Relaxed structures: BaAu5

In BaAu5, a fraction x of the Ba atoms was replaced by Sr. Every composition used one cell of 12 atoms with 2 of these sites, and the atoms and the lattice relaxed.

SrAu5 (P6/mmm), relaxed in PBEsol (Quantum ESPRESSO) (doubtful: the k-mesh, or the interpolation on it, may be too coarse):
{"group": "P6/mmm", "cell": {"a": 5.571, "c": 4.603}, "sites": [["Au", "2c", "1/3", "2/3", 0], ["Au", "3g", 0, 0.5, 0.5], ["Sr", "1a", 0, 0, 0]]}
